Relaxed structures: Mn2NiIn3

In Mn2NiIn3, every Ni atom was replaced by Co, Cu or Pt. Each began in the structure of Mn2NiIn3, and the atoms and the lattice relaxed within its symmetry.

Mn2NiIn3 (P4/mmm), spin-polarized, relaxed in r2SCAN (VASP):
{"group": "P4/mmm", "cell": {"a": 3.053, "c": 11.118}, "sites": [["In", "1d", 0.5, 0.5, 0.5], ["In", "2h", 0.5, 0.5, 0.1459], ["Mn", "2g", 0, 0, 0.3211], ["Ni", "1a", 0, 0, 0]]}

Mn2CuIn3 (P4/mmm), spin-polarized, relaxed in PBEsol (VASP):
{"group": "P4/mmm", "cell": {"a": 2.989, "c": 11.083}, "sites": [["Cu", "1a", 0, 0, 0], ["In", "1d", 0.5, 0.5, 0.5], ["In", "2h", 0.5, 0.5, 0.1634], ["Mn", "2g", 0, 0, 0.3305]]}

Mn2CuIn3 (P4/mmm), spin-polarized, relaxed in SOGGA (VASP):
{"group": "P4/mmm", "cell": {"a": 2.98, "c": 11.021}, "sites": [["Cu", "1a", 0, 0, 0], ["In", "1d", 0.5, 0.5, 0.5], ["In", "2h", 0.5, 0.5, 0.1632], ["Mn", "2g", 0, 0, 0.3304]]}

Mn2PtIn3 (P4/mmm), spin-polarized, relaxed in PBEsol (VASP):
{"group": "P4/mmm", "cell": {"a": 2.984, "c": 11.296}, "sites": [["In", "1d", 0.5, 0.5, 0.5], ["In", "2h", 0.5, 0.5, 0.1705], ["Mn", "2g", 0, 0, 0.3334], ["Pt", "1a", 0, 0, 0]]}

Mn2PtIn3 (P4/mmm), spin-polarized, relaxed in SOGGA (VASP):
{"group": "P4/mmm", "cell": {"a": 2.958, "c": 11.348}, "sites": [["In", "1d", 0.5, 0.5, 0.5], ["In", "2h", 0.5, 0.5, 0.1707], ["Mn", "2g", 0, 0, 0.3337], ["Pt", "1a", 0, 0, 0]]}

Mn2PtIn3 (P4/mmm), held on the lattice of Mn2NiIn3, spin-polarized, relaxed in r2SCAN (VASP):
{"group": "P4/mmm", "cell": {"a": 3.053, "c": 11.117}, "sites": [["In", "1d", 0.5, 0.5, 0.5], ["In", "2h", 0.5, 0.5, 0.1644], ["Mn", "2g", 0, 0, 0.3298], ["Pt", "1a", 0, 0, 0]]}

Mn2PtIn3 (P4/mmm), held on the lattice of Mn2NiIn3, spin-polarized, relaxed in PBEsol (VASP):
{"group": "P4/mmm", "cell": {"a": 3.001, "c": 10.685}, "sites": [["In", "1d", 0.5, 0.5, 0.5], ["In", "2h", 0.5, 0.5, 0.1725], ["Mn", "2g", 0, 0, 0.3354], ["Pt", "1a", 0, 0, 0]]}

Mn2PtIn3 (P4/mmm), held on the lattice of Mn2NiIn3, spin-polarized, relaxed in SOGGA (VASP):
{"group": "P4/mmm", "cell": {"a": 2.99, "c": 10.64}, "sites": [["In", "1d", 0.5, 0.5, 0.5], ["In", "2h", 0.5, 0.5, 0.1725], ["Mn", "2g", 0, 0, 0.3355], ["Pt", "1a", 0, 0, 0]]}
